Relaxed structures from a DFT study of Li on Ga's site in ZnInGaO4 (R3m)

They can include metastable forms and reference structures, such as a clean host or a free molecule. Learned potentials proposed many of the starting structures, and made any amorphous part.

A periodic cell (Ga24In25LiO100Zn25, charge +1, atomic moments summing to 0.9 μB), relaxed in r2SCAN:
175
Lattice="-8.2766 -4.7785 8.5883 0 9.557 8.5883 -8.2766 4.7785 -8.5883" pbc="T T T"
O -8.264 4.777 -6.058
Ga -9.914 3.827 -6.033
Ga -6.62 3.815 -6.032
Ga -8.275 6.682 -6.033
O -9.912 3.831 -4.07
O -6.631 3.816 -4.073
O -8.283 6.677 -4.075
In -13.243 1.907 -3.05
In -4.954 4.786 -3.052
In -6.606 7.646 -3.053
In -9.929 1.908 -3.018
In -6.608 1.915 -2.994
In -3.295 1.922 -3.02
In -11.586 4.778 -3.021
In -8.274 4.776 -2.954
In -9.918 7.65 -2.999
In -8.255 10.516 -3.022
O -11.599 2.858 -1.988
O -4.944 2.895 -1.95
O -6.58 5.755 -1.989
O -8.238 8.601 -1.953
O -8.279 2.838 -1.913
O -9.955 5.745 -1.916
Zn -16.543 -0.002 0.005
Zn -3.285 0.014 0.014
Zn -11.628 2.841 -0.03
Zn -4.955 2.888 0.018
Zn -6.667 5.707 -0.04
Zn -3.341 5.734 0.016
Zn -8.249 8.594 0.013
Zn -4.979 8.568 0.018
Zn -9.902 11.477 0.013
Zn -8.308 2.833 0.087
Zn -9.975 5.726 0.083
O -8.304 4.76 0.294
O -9.989 1.866 0.508
O -6.588 1.902 0.528
O -11.65 4.743 0.51
O -9.919 7.678 0.529
O -13.266 1.89 0.563
O -3.306 1.928 0.577
O -8.256 10.499 0.579
O -5.04 4.826 0.658
O -6.619 7.555 0.658
Li -8.428 4.689 2.225
O -8.304 2.786 2.355
O -10.006 5.746 2.354
Ga -11.589 -0.967 2.526
Ga -8.274 -0.957 2.518
Ga -4.955 -0.948 2.53
O -13.242 -0.009 2.537
O -9.938 -0.014 2.507
O -6.618 -0.004 2.508
O -3.292 0.001 2.53
Ga -13.241 1.904 2.525
Ga -9.937 1.894 2.5
Ga -6.647 1.913 2.499
Ga -3.296 1.909 2.546
O -14.898 2.861 2.534
O -11.585 2.862 2.509
O -4.965 2.85 2.539
O -1.645 2.869 2.528
Ga -14.901 4.771 2.525
Ga -11.597 4.775 2.497
Ga -1.655 4.776 2.541
O -13.251 5.726 2.507
O -3.313 5.735 2.519
Ga -13.235 7.638 2.518
Ga -9.939 7.618 2.502
Ga -3.295 7.646 2.532
O -11.584 8.598 2.509
O -4.961 8.585 2.512
Ga -11.569 10.511 2.531
Ga -8.266 10.518 2.548
Ga -4.962 10.502 2.542
O -9.915 11.475 2.529
O -6.609 11.463 2.53
Ga -4.961 4.745 2.605
Ga -6.644 7.657 2.606
O -8.288 8.601 2.551
O -6.797 5.625 2.733
O -7.601 5.164 3.932
O -11.579 -0.956 4.482
O -8.278 -0.958 4.471
O -4.958 -0.956 4.475
O -13.219 1.922 4.475
O -9.89 1.934 4.476
O -6.64 1.926 4.465
O -3.291 1.911 4.498
O -14.889 4.779 4.482
O -11.541 4.799 4.476
O -4.897 4.799 4.517
O -1.626 4.778 4.495
O -13.241 7.64 4.472
O -9.93 7.615 4.469
O -6.564 7.689 4.518
O -3.284 7.657 4.489
O -11.58 10.514 4.476
O -8.265 10.526 4.501
O -4.949 10.531 4.495
In -6.613 -0.02 5.532
In -11.568 2.874 5.53
In -4.95 2.872 5.534
In -11.6 8.614 5.535
In -8.261 8.607 5.531
In -8.269 -2.868 5.551
In -9.932 -0.011 5.553
In -8.239 2.782 5.584
In -13.249 5.734 5.553
In -3.252 5.75 5.573
In -9.984 5.805 5.593
In -14.891 8.601 5.552
In -4.92 8.639 5.577
In -1.629 8.611 5.556
In -6.509 5.797 5.673
O -9.816 3.885 6.516
O -9.917 -1.909 6.623
O -6.616 -1.917 6.609
O -8.27 0.918 6.628
O -11.568 0.976 6.622
O -4.991 0.971 6.593
O -13.211 3.823 6.622
O -6.66 3.842 6.573
O -3.31 3.833 6.62
O -8.274 6.643 6.572
O -14.886 6.695 6.624
O -11.616 6.709 6.63
O -1.616 6.705 6.632
O -9.928 9.523 6.593
O -6.61 9.546 6.621
O -13.244 9.56 6.61
O -3.274 9.576 6.632
O -4.886 6.732 6.659
Zn -9.922 -1.916 8.594
Zn -6.635 -1.927 8.58
Zn -8.295 0.931 8.601
Zn -5.002 0.952 8.563
Zn -9.915 3.825 8.555
Zn -6.623 3.815 8.579
Zn -3.306 3.836 8.585
Zn -14.891 6.688 8.594
Zn -11.61 6.675 8.603
Zn -8.275 6.683 8.579
Zn -4.929 6.705 8.63
Zn -13.257 9.54 8.58
Zn -9.948 9.518 8.564
Zn -6.607 9.549 8.586
O -6.638 -0.017 9.146
O -11.562 2.876 9.132
O -8.279 2.859 9.121
O -4.967 2.864 9.128
O -9.931 5.725 9.121
O -6.609 5.733 9.116
O -11.605 8.585 9.147
O -8.276 8.592 9.128
O -8.278 -2.874 9.166
O -9.961 -0.003 9.156
O -13.254 5.703 9.157
O -3.28 5.74 9.158
O -14.899 8.591 9.166
O -4.944 8.617 9.157
O -1.64 8.605 9.167
O -8.277 0.955 11.09
Ga -8.268 2.864 11.11
O -9.918 3.822 11.089
O -6.615 3.82 11.073
Ga -9.922 5.729 11.11
Ga -6.612 5.731 11.103
O -11.58 6.677 11.088
O -8.269 6.685 11.072
O -4.957 6.689 11.085
O -8.261 2.866 13.063
O -9.921 5.741 13.064
O -6.619 5.731 13.055
O -8.259 4.785 15.208

A periodic cell (Ga24In25LiO100Zn25, charge -2), relaxed in r2SCAN:
175
Lattice="-8.2766 -4.7785 8.5883 0 9.557 8.5883 -8.2766 4.7785 -8.5883" pbc="T T T"
Zn -8.274 4.779 -8.569
O -8.273 4.778 -6.086
Ga -9.924 3.825 -6.025
Ga -6.622 3.825 -6.025
Ga -8.273 6.685 -6.025
O -9.91 3.835 -4.078
O -6.641 3.835 -4.078
O -8.275 6.666 -4.078
In -13.242 1.912 -3.029
In -9.924 1.912 -3.023
In -6.627 1.912 -3.022
In -3.31 1.912 -3.028
In -11.582 4.785 -3.023
In -4.969 4.785 -3.021
In -9.934 7.64 -3.024
In -6.617 7.64 -3.023
In -8.276 10.513 -3.029
In -8.276 4.779 -2.849
O -8.276 2.806 -1.955
O -11.597 2.862 -1.977
O -4.955 2.861 -1.977
O -9.985 5.766 -1.954
O -6.568 5.766 -1.954
O -8.276 8.614 -1.979
Zn -13.241 -0.004 0.008
Zn -3.305 -0.004 0.008
Zn -14.898 2.867 0.007
Zn -11.583 2.867 -0.005
Zn -4.964 2.868 -0.002
Zn -8.272 8.6 -0.007
Zn -9.93 11.471 0.007
Zn -8.276 2.881 0.096
Zn -9.918 5.728 0.096
Zn -6.632 5.729 0.098
O -8.275 4.779 0.243
O -9.966 1.882 0.537
O -6.583 1.882 0.536
O -11.63 4.761 0.537
O -4.919 4.763 0.536
O -9.935 7.694 0.537
O -6.612 7.693 0.537
O -13.251 1.905 0.564
O -3.296 1.905 0.564
O -8.274 10.524 0.564
O -9.989 5.769 2.448
O -6.559 5.769 2.447
Ga -11.582 -0.956 2.534
Ga -4.965 -0.956 2.534
Ga -8.273 -0.947 2.532
O -13.239 -0.001 2.521
O -9.933 -0.01 2.516
O -6.613 -0.01 2.517
O -3.307 -0.001 2.522
Ga -13.224 1.919 2.534
Ga -9.9 1.925 2.522
Ga -6.648 1.926 2.519
Ga -3.323 1.92 2.533
O -8.275 2.797 2.45
O -14.894 2.867 2.523
O -11.576 2.87 2.512
O -4.971 2.872 2.507
O -1.651 2.868 2.522
Ga -14.892 4.78 2.534
Ga -11.556 4.796 2.519
Ga -4.991 4.797 2.519
Ga -1.653 4.781 2.533
O -13.249 5.735 2.517
O -3.297 5.735 2.517
Ga -13.231 7.641 2.531
Ga -9.93 7.613 2.519
Ga -6.615 7.613 2.522
Ga -3.314 7.641 2.531
O -11.589 8.609 2.517
O -8.272 8.591 2.514
O -4.956 8.609 2.516
Ga -11.584 10.51 2.534
Ga -8.273 10.494 2.534
Ga -4.961 10.511 2.534
O -9.929 11.467 2.523
O -6.617 11.468 2.522
Li -8.275 4.781 2.585
O -11.588 -0.958 4.488
O -8.276 -0.96 4.487
O -4.963 -0.958 4.487
O -13.233 1.917 4.479
O -9.942 1.898 4.488
O -6.608 1.903 4.484
O -3.319 1.917 4.478
O -14.899 4.78 4.487
O -11.6 4.775 4.485
O -4.952 4.774 4.484
O -1.651 4.779 4.487
O -13.246 7.649 4.486
O -3.305 7.649 4.487
O -9.935 7.66 4.485
O -6.614 7.661 4.487
O -11.588 10.515 4.487
O -8.276 10.504 4.479
O -4.963 10.516 4.487
O -8.274 4.779 4.558
In -8.277 2.893 5.508
In -9.908 5.72 5.509
In -6.643 5.722 5.511
In -8.275 8.595 5.55
In -8.274 -2.866 5.565
In -9.929 0.008 5.555
In -6.622 0.01 5.552
In -11.58 2.87 5.551
In -4.97 2.871 5.552
In -13.232 5.733 5.553
In -3.319 5.732 5.552
In -14.896 8.601 5.565
In -11.58 8.594 5.553
In -4.97 8.596 5.555
In -1.654 8.6 5.565
O -9.927 -1.912 6.623
O -6.622 -1.909 6.622
O -11.578 0.953 6.616
O -8.275 0.969 6.61
O -4.973 0.953 6.615
O -13.24 3.832 6.616
O -9.952 3.811 6.631
O -6.6 3.811 6.63
O -3.311 3.831 6.615
O -14.895 6.692 6.622
O -11.574 6.683 6.61
O -8.276 6.715 6.631
O -4.976 6.684 6.61
O -1.657 6.692 6.622
O -13.242 9.555 6.623
O -9.938 9.551 6.616
O -6.614 9.552 6.615
O -3.307 9.554 6.623
Zn -9.924 -1.911 8.596
Zn -11.577 0.958 8.584
Zn -8.273 0.968 8.573
Zn -4.971 0.958 8.583
Zn -13.234 3.828 8.584
Zn -9.928 3.823 8.579
Zn -6.617 3.823 8.58
Zn -3.312 3.829 8.583
Zn -14.893 6.693 8.595
Zn -11.573 6.684 8.573
Zn -8.273 6.69 8.58
Zn -4.973 6.684 8.574
Zn -9.931 9.549 8.584
Zn -6.616 9.55 8.584
O -8.273 -2.866 9.165
O -9.915 0.001 9.151
O -6.632 0 9.151
O -11.579 2.87 9.154
O -8.273 2.872 9.159
O -4.966 2.87 9.153
O -13.232 5.746 9.151
O -9.925 5.732 9.16
O -6.622 5.732 9.16
O -3.314 5.746 9.151
O -14.894 8.601 9.164
O -11.591 8.589 9.151
O -8.274 8.596 9.154
O -4.956 8.589 9.151
O -1.653 8.6 9.165
O -8.272 0.96 11.111
Ga -8.272 2.868 11.123
O -9.928 3.822 11.112
O -6.616 3.822 11.11
Ga -9.926 5.733 11.124
Ga -6.618 5.733 11.123
O -11.579 6.687 11.112
O -8.272 6.69 11.112
O -4.965 6.687 11.11
O -8.274 2.87 13.077
O -9.927 5.733 13.079
O -6.622 5.733 13.077
O -8.275 4.779 15.219

A periodic cell (Ga8In9LiO36Zn9, charge +2), relaxed in HSE06:
63
Lattice="-4.966 -8.6013 0 4.966 -8.6013 0 -1.6553 -4.7785 8.5883" pbc="T T T"
Zn -1.648 -14.279 0.005
Zn 1.642 -8.579 0.032
Zn -0.096 -11.396 0.078
Zn -4.955 -8.617 0.056
O 1.822 -12.677 0.511
O -1.714 -12.396 0.539
O -0.004 -9.493 0.537
O 1.69 -6.664 0.544
O 0.036 -15.259 0.581
O -3.293 -9.542 0.591
O -1.628 -6.698 0.584
O 3.309 -9.708 0.737
O -0.046 -3.756 0.691
O 2.328 -12.906 1.801
O -0.084 -11.368 2.348
O 1.784 -14.087 2.431
O 0.03 -17.097 2.486
Ga -0.037 -15.199 2.501
O -1.656 -14.266 2.498
Ga -1.623 -12.349 2.535
Ga -3.285 -9.512 2.528
Ga -0.014 -9.538 2.543
O 1.631 -8.526 2.495
Ga -1.568 -6.69 2.532
Ga 1.702 -6.659 2.535
O 0.074 -5.769 2.505
Ga 0.194 -3.917 2.542
O -3.265 -11.43 2.582
Ga 3.311 -9.307 2.565
O -1.642 -8.564 2.556
Li 1.194 -12.309 3.09
O -1.64 -18.224 4.378
O 0.087 -15.204 4.405
O -0.129 -3.764 4.359
O -3.26 -15.266 4.508
O -1.597 -12.393 4.505
O -3.32 -9.507 4.464
O 0.037 -9.539 4.497
O -1.668 -6.619 4.453
O 1.654 -12.357 4.732
In 0.009 -17.158 5.491
In -3.287 -11.438 5.455
In -1.633 -8.566 5.48
In -0.001 -5.703 5.544
In -1.632 -14.296 5.573
In 1.676 -14.27 5.602
In 3.288 -11.451 5.626
In 1.66 -8.555 5.577
In 0.007 -11.417 5.685
O -4.948 -10.504 6.506
O -1.587 -16.25 6.623
O -3.347 -13.308 6.555
O -1.683 -10.442 6.618
O 1.695 -10.397 6.649
O -3.306 -7.614 6.562
O -0.03 -7.601 6.596
O -0.013 -13.397 6.673
O -1.604 -4.776 6.687
Zn -4.923 -10.776 8.39
Zn -3.299 -13.375 8.535
Zn -3.215 -7.628 8.456
Zn -1.637 -10.512 8.577
Zn -0.006 -7.604 8.553

A periodic cell (Ga8In9LiO36Zn9, charge +1, net moment 1 μB), relaxed in HSE06:
63
Lattice="-4.966 -8.6013 0 4.966 -8.6013 0 -1.6553 -4.7785 8.5883" pbc="T T T"
Zn 4.923 -8.654 0.009
Zn -0.014 -5.716 0.046
Zn 1.59 -2.876 0.002
Zn -3.329 -5.883 0.107
O 1.598 -12.411 0.27
O -0.084 -15.351 0.512
O -1.742 -12.465 0.508
O 0.013 -9.516 0.512
O -1.623 -6.724 0.549
O -3.331 -9.562 0.554
O 3.281 -9.638 0.638
O 1.641 -6.704 0.558
O -0.085 -3.793 0.669
O 1.621 -14.441 2.394
Li 1.435 -12.582 2.416
O -0.07 -11.467 2.388
O -0.024 -17.226 2.522
Ga -0.007 -15.314 2.517
O -1.658 -14.34 2.538
Ga -1.654 -12.421 2.51
O -3.322 -11.483 2.53
Ga -3.318 -9.569 2.537
Ga -0.011 -9.609 2.506
O -1.658 -8.625 2.537
O 1.631 -8.61 2.534
Ga -1.695 -6.707 2.521
Ga 1.651 -6.701 2.532
O -0.01 -5.759 2.537
Ga 3.268 -9.538 2.603
Ga 0.011 -3.872 2.618
O 3.159 -11.568 2.726
O 2.385 -12.014 3.896
O -1.621 -18.116 4.523
O -3.304 -15.293 4.488
O 0.033 -15.269 4.497
O -4.903 -12.413 4.535
O -1.607 -12.396 4.505
O -3.314 -9.561 4.499
O 0.012 -9.583 4.485
O -1.659 -6.675 4.484
In -1.64 -14.323 5.513
In -1.645 -8.601 5.5
In 1.658 -8.591 5.541
In 0.01 -17.189 5.558
In 1.689 -14.419 5.563
In -3.285 -11.454 5.588
In -0.069 -11.393 5.612
In 0.016 -5.735 5.551
In 3.415 -11.414 5.673
O 0.129 -13.319 6.518
O 1.651 -10.565 6.545
O -1.656 -16.22 6.605
O -3.287 -13.384 6.595
O -3.294 -7.666 6.61
O -0.019 -7.648 6.601
O -1.712 -4.77 6.57
O -4.917 -10.474 6.691
O -1.667 -10.461 6.651
Zn -3.288 -7.64 8.541
Zn -1.819 -16.179 8.586
Zn -3.321 -13.394 8.572
Zn 0.015 -13.379 8.57
Zn 1.621 -10.53 8.557

A periodic cell (Ga8In9LiO36Zn9, net moment 2 μB), relaxed in HSE06:
63
Lattice="-4.966 -8.6013 0 4.966 -8.6013 0 -1.6553 -4.7785 8.5883" pbc="T T T"
Zn -0.109 -11.402 0.019
Zn -4.944 -8.594 0.012
Zn -1.557 -2.806 0.049
O 1.648 -12.429 0.216
O -1.693 -12.442 0.525
O -0.02 -9.509 0.535
O 3.315 -9.503 0.526
O 0.036 -3.851 0.526
O 0.029 -15.267 0.598
O -3.3 -9.561 0.568
O -1.674 -6.674 0.588
O 1.65 -6.688 0.565
O -0.025 -11.458 2.391
O 3.357 -11.446 2.391
O -0.002 -17.213 2.507
O -1.663 -14.337 2.504
O 1.653 -14.347 2.456
Ga -1.626 -12.405 2.517
O -3.305 -11.472 2.522
Ga -3.305 -9.567 2.535
Ga 0.006 -9.604 2.524
Ga 3.308 -9.597 2.524
O -1.644 -8.611 2.527
O 1.657 -8.618 2.511
Ga 1.656 -6.702 2.529
O 0.011 -5.735 2.522
Ga -0.019 -3.804 2.516
Ga -0.055 -15.321 2.566
Ga -1.598 -6.72 2.554
Li 1.662 -12.323 2.741
O -1.647 -18.167 4.49
O -3.307 -15.301 4.481
O 0.029 -15.289 4.482
O -4.972 -12.428 4.476
O -1.646 -12.438 4.474
O -3.319 -9.551 4.489
O 0.002 -9.575 4.486
O -1.696 -6.677 4.474
O 1.658 -12.491 4.589
In -1.662 -14.336 5.548
In -3.305 -11.48 5.51
In 0.016 -11.495 5.531
In 3.289 -11.494 5.522
In -1.658 -8.613 5.541
In 1.654 -8.616 5.539
In -0.001 -5.732 5.532
In -0.003 -17.205 5.56
In 1.655 -14.325 5.646
O -1.666 -16.242 6.606
O -3.322 -13.372 6.595
O -0.047 -13.396 6.625
O -4.97 -10.536 6.592
O -1.663 -10.53 6.587
O 1.659 -10.512 6.614
O -3.308 -7.652 6.634
O -0.012 -7.64 6.575
O -1.608 -4.787 6.641
Zn -4.964 -10.591 8.531
Zn -3.325 -13.372 8.563
Zn -0.014 -13.369 8.584
Zn -1.645 -10.517 8.553
Zn 1.643 -10.513 8.579
Zn -0.004 -7.644 8.555

A periodic cell (Ga8In9LiO36Zn9, charge -2), relaxed in HSE06:
63
Lattice="-4.966 -8.6013 0 4.966 -8.6013 0 -1.6553 -4.7785 8.5883" pbc="T T T"
Zn 1.639 -14.305 0.072
Zn 0.014 -11.473 0.082
Zn 3.28 -11.464 0.067
O 1.65 -12.416 0.353
O -0.039 -15.297 0.54
O -1.691 -12.434 0.543
O -0.007 -9.516 0.543
O 3.299 -9.517 0.54
O -1.633 -6.697 0.527
O 0.018 -3.832 0.529
O -3.314 -9.551 0.559
O 1.651 -6.684 0.56
O -0.001 -17.198 2.496
Ga 0.02 -15.281 2.535
O 1.647 -14.415 2.468
O -1.656 -14.328 2.527
Ga -1.642 -12.398 2.524
Li 1.653 -12.413 2.527
O -3.318 -11.454 2.517
O -0.075 -11.421 2.483
O 3.378 -11.416 2.477
Ga -0.012 -9.576 2.523
Ga 3.316 -9.574 2.535
Ga -3.322 -9.547 2.544
O -1.668 -8.596 2.519
O 1.653 -8.598 2.524
Ga -1.69 -6.672 2.516
Ga 1.65 -6.683 2.524
O -0.008 -5.725 2.508
Ga -0.03 -3.795 2.517
O -1.644 -18.122 4.507
O -3.32 -15.282 4.476
O -0.02 -15.311 4.507
O -4.953 -12.432 4.483
O -1.683 -12.429 4.49
O -3.33 -9.542 4.504
O -0.005 -9.524 4.489
O -1.639 -6.689 4.481
O 1.657 -12.423 4.564
In 1.65 -14.31 5.51
In 0.013 -11.47 5.484
In 3.289 -11.468 5.506
In -0.006 -5.727 5.543
In -1.663 -14.333 5.553
In -3.322 -11.461 5.554
In -1.662 -8.587 5.551
In 1.653 -8.59 5.554
In -0.013 -17.191 5.66
O -1.702 -16.214 6.625
O -3.323 -13.376 6.603
O -0.034 -13.371 6.603
O -4.983 -10.544 6.605
O -1.65 -10.509 6.585
O 1.636 -10.481 6.603
O -3.287 -7.608 6.603
O -0.005 -7.629 6.604
O -1.634 -4.784 6.608
Zn -3.319 -13.375 8.578
Zn -0.006 -13.373 8.566
Zn 3.302 -13.37 8.576
Zn -1.656 -10.508 8.563
Zn 1.649 -10.505 8.566
Zn -0.006 -7.635 8.579

A periodic cell (Ga8In9LiO36Zn9, charge -1, net moment 1 μB), relaxed in HSE06:
63
Lattice="-4.966 -8.6013 0 4.966 -8.6013 0 -1.6553 -4.7785 8.5883" pbc="T T T"
Zn -0.107 -11.403 0.042
Zn -4.965 -8.598 0.001
Zn -3.318 -5.84 0.057
Zn -1.563 -2.802 0.051
O 1.646 -12.414 0.199
O -0.05 -15.304 0.537
O -1.702 -12.431 0.541
O -0.015 -9.508 0.541
O 3.3 -9.504 0.536
O -1.615 -6.704 0.531
O 0.034 -3.844 0.531
O -3.309 -9.554 0.562
O 1.643 -6.679 0.571
O 1.65 -14.365 2.383
O -0.031 -11.447 2.405
O 3.336 -11.444 2.387
O -0.005 -17.197 2.513
Ga 0.024 -15.268 2.531
O -1.654 -14.325 2.518
Ga -1.632 -12.398 2.528
O -3.319 -11.46 2.523
Ga -0.008 -9.585 2.527
Ga 3.305 -9.584 2.53
Ga -3.317 -9.55 2.535
O -1.663 -8.593 2.525
O 1.651 -8.602 2.515
Ga -1.691 -6.667 2.525
Ga 1.65 -6.682 2.53
O -0.012 -5.723 2.537
Ga -0.035 -3.798 2.526
Li 1.65 -12.418 2.781
O -1.653 -18.154 4.494
O -3.311 -15.288 4.48
O 0.002 -15.289 4.494
O -4.98 -12.402 4.489
O -1.659 -12.416 4.484
O -3.325 -9.544 4.495
O -0.005 -9.55 4.482
O -1.677 -6.682 4.486
O 1.66 -12.423 4.643
In -1.662 -14.329 5.544
In -3.319 -11.461 5.542
In 0.009 -11.466 5.537
In -1.66 -8.591 5.54
In 1.649 -8.595 5.546
In -0.01 -5.725 5.521
In -0.011 -17.193 5.569
In 1.648 -14.314 5.577
In 3.292 -11.464 5.577
O -1.674 -16.231 6.622
O -3.326 -13.374 6.588
O -0.049 -13.382 6.624
O -4.97 -10.512 6.631
O -1.658 -10.506 6.586
O 1.638 -10.463 6.627
O -3.309 -7.634 6.628
O -0.008 -7.628 6.589
O -1.617 -4.794 6.63
Zn -3.322 -13.374 8.563
Zn -0.015 -13.359 8.584
Zn -1.648 -10.513 8.556
Zn 1.633 -10.505 8.585
Zn -0.008 -7.633 8.564

A periodic cell (Ga8In9LiO36Zn9), relaxed in HSE06:
63
Lattice="-4.966 -8.6013 0 4.966 -8.6013 0 -1.6553 -4.7785 8.5883" pbc="T T T"
Zn -0.215 -11.337 0.079
Zn -3.309 -5.958 0.081
O -0.075 -15.301 0.519
O -1.726 -12.458 0.52
O -3.297 -9.549 0.549
O -0.014 -9.478 0.529
O 3.345 -9.483 0.547
O -1.589 -6.705 0.528
O 0.073 -3.822 0.539
O 1.631 -6.687 0.556
O 2.425 -11.959 1.237
O 1.618 -14.45 2.342
O -0.124 -11.434 2.334
O 3.221 -11.513 2.384
O -0.012 -17.212 2.507
Ga -0.013 -15.299 2.531
O -1.671 -14.336 2.506
Ga -1.677 -12.415 2.532
O -3.335 -11.459 2.521
Ga -3.321 -9.553 2.525
Ga -0.025 -9.586 2.522
Ga 3.282 -9.523 2.498
O -1.672 -8.601 2.536
O 1.635 -8.601 2.497
Ga -1.695 -6.682 2.517
Ga 1.647 -6.692 2.518
O -0.006 -5.739 2.534
Ga 0.007 -3.85 2.489
Li 1.459 -12.523 2.763
O -5.029 -12.364 4.44
O -1.657 -18.201 4.452
O -3.303 -15.309 4.487
O -0.035 -15.311 4.493
O -1.683 -12.429 4.483
O -3.351 -9.558 4.489
O 0.003 -9.571 4.465
O -1.682 -6.672 4.461
O 1.626 -12.423 4.61
In 1.628 -14.311 5.519
In -3.342 -11.458 5.532
In -0.015 -11.483 5.542
In -1.659 -8.602 5.469
In 1.649 -8.606 5.546
In -0.022 -5.722 5.489
In -0.03 -17.212 5.554
In -1.67 -14.34 5.557
In 3.264 -11.479 5.59
O -3.355 -13.369 6.563
O -0.051 -13.403 6.618
O -1.673 -10.495 6.565
O 1.627 -10.471 6.605
O -3.31 -7.635 6.55
O -0.024 -7.632 6.557
O -1.63 -4.804 6.603
O -1.651 -16.271 6.689
O -4.987 -10.483 6.692
Zn -3.054 -7.486 8.416
Zn -3.319 -13.365 8.535
Zn -1.637 -10.498 8.527
Zn 0.013 -7.621 8.523
Zn -6.594 -13.361 8.558
Zn 0.002 -13.364 8.569
Zn 1.609 -10.519 8.56

A periodic cell (Ga8In9LiO36Zn9, charge +2), relaxed in DD-RSH-CAM:
63
Lattice="-4.966 -8.6013 0 4.966 -8.6013 0 -1.6553 -4.7785 8.5883" pbc="T T T"
Zn -1.648 -14.279 0.003
Zn 1.638 -8.578 0.033
Zn -0.1 -11.395 0.082
Zn -4.95 -8.616 0.058
O 1.829 -12.684 0.531
O -1.711 -12.398 0.548
O -0.001 -9.498 0.549
O 0.034 -15.262 0.588
O -3.293 -9.541 0.601
O -1.626 -6.7 0.588
O 1.693 -6.664 0.553
O 3.312 -9.701 0.747
O -0.045 -3.758 0.702
O 2.312 -12.919 1.814
O 1.791 -14.096 2.409
O -0.092 -11.366 2.36
O 0.031 -17.092 2.488
Ga -0.044 -15.199 2.502
O -1.659 -14.267 2.497
Ga -1.625 -12.351 2.538
Ga -3.284 -9.513 2.532
Ga -0.014 -9.537 2.546
O 1.63 -8.522 2.495
Ga -1.561 -6.691 2.531
Ga 1.7 -6.658 2.538
O 0.076 -5.769 2.502
Ga 0.208 -3.925 2.545
O -3.263 -11.432 2.572
Ga 3.31 -9.286 2.567
O -1.642 -8.564 2.551
Li 1.187 -12.313 3.092
O -1.637 -18.214 4.375
O 0.084 -15.203 4.4
O -1.667 -6.622 4.447
O -0.113 -3.768 4.36
O -3.262 -15.264 4.506
O -1.607 -12.393 4.504
O -3.315 -9.51 4.46
O 0.033 -9.532 4.495
O 1.65 -12.362 4.73
In 0.017 -17.16 5.485
In -3.286 -11.433 5.465
In -1.635 -8.564 5.481
In -0.004 -5.706 5.544
In -1.631 -14.294 5.567
In 1.675 -14.272 5.597
In 3.286 -11.451 5.61
In 1.655 -8.557 5.574
In 0.006 -11.417 5.669
O -3.347 -13.311 6.548
O -4.954 -10.505 6.501
O -1.589 -16.249 6.605
O -1.676 -10.445 6.61
O 1.692 -10.402 6.636
O -3.306 -7.613 6.56
O -0.03 -7.6 6.59
O -0.014 -13.393 6.664
O -1.606 -4.773 6.676
Zn -4.924 -10.765 8.399
Zn -3.297 -13.375 8.543
Zn -3.213 -7.628 8.464
Zn -4.971 -16.204 8.562
Zn -1.637 -10.513 8.584

A periodic cell (Ga8In9LiO36Zn9, charge +1, net moment 1 μB), relaxed in DD-RSH-CAM:
63
Lattice="-4.966 -8.6013 0 4.966 -8.6013 0 -1.6553 -4.7785 8.5883" pbc="T T T"
Zn -0.166 -11.403 0.018
Zn 1.666 -8.605 0.001
Zn 4.931 -8.643 0.01
Zn 1.605 -2.878 0.006
Zn -3.332 -5.894 0.085
Zn -0.023 -5.723 0.056
O 1.629 -12.426 0.241
O -0.083 -15.349 0.516
O -1.74 -12.474 0.518
O 0.01 -9.516 0.525
O -3.334 -9.566 0.56
O 3.292 -9.63 0.64
O -1.631 -6.727 0.559
O 1.64 -6.705 0.565
O -0.066 -3.8 0.678
O 1.619 -14.441 2.392
O -0.097 -11.451 2.384
O -0.016 -17.215 2.517
Ga -0.005 -15.307 2.522
O -1.661 -14.341 2.541
Li 1.441 -12.55 2.462
Ga -1.656 -12.421 2.524
O -3.315 -11.481 2.534
Ga -3.318 -9.567 2.538
Ga -0.021 -9.605 2.519
O -1.662 -8.621 2.539
O 1.629 -8.612 2.528
Ga -1.701 -6.703 2.527
Ga 1.644 -6.702 2.535
O -0.014 -5.764 2.532
Ga 3.279 -9.523 2.602
Ga 0.024 -3.875 2.618
O 3.207 -11.533 2.719
O 2.437 -11.97 3.843
O -1.62 -18.1 4.52
O -3.308 -15.299 4.483
O 0.028 -15.273 4.505
O -4.899 -12.427 4.528
O -1.61 -12.407 4.516
O -3.32 -9.561 4.497
O 0.005 -9.584 4.493
O -1.674 -6.679 4.487
In -1.652 -14.332 5.516
In -1.649 -8.608 5.494
In 1.653 -8.592 5.537
In 0.014 -5.743 5.537
In 0.004 -17.194 5.561
In 1.679 -14.438 5.589
In -3.289 -11.461 5.575
In -0.096 -11.387 5.64
In 3.409 -11.415 5.65
O 0.124 -13.32 6.515
O 1.647 -10.574 6.529
O -1.716 -4.768 6.547
O -1.657 -16.228 6.606
O -3.297 -13.386 6.586
O -3.298 -7.681 6.607
O -0.028 -7.65 6.587
O -4.929 -10.488 6.662
O -1.687 -10.46 6.651
Zn -3.242 -7.626 8.545
Zn -3.317 -13.393 8.574
Zn 1.62 -10.536 8.556
